Relaxed structures: GdScCu4

The Sc and Gd atoms of GdScCu4 were arranged in different patterns on the sites that they share. All patterns used one cell of 24 atoms with 8 of these sites, and the atoms and the lattice relaxed.

GdScCu4 (Pmna), spin-polarized, relaxed in PBEsol:
{"group": "Pmna", "cell": {"a": 6.476, "b": 8.401, "c": 7.137}, "sites": [["Cu", "8i", 0.1935, 0.3697, 0.0882], ["Cu", "8i", 0.1995, 0.1207, 0.9161], ["Gd", "4h", 0, 0.3708, 0.6987], ["Sc", "4h", 0, 0.1198, 0.2923]]}

GdScCu4 (Pmma), spin-polarized, relaxed in PBEsol:
{"group": "Pmma", "cell": {"a": 6.497, "b": 4.211, "c": 7.101}, "sites": [["Cu", "4i", 0.0587, 0, 0.6573], ["Cu", "4j", 0.0508, 0.5, 0.827], ["Gd", "2e", 0.25, 0, 0.0574], ["Sc", "2f", 0.25, 0.5, 0.4644]]}
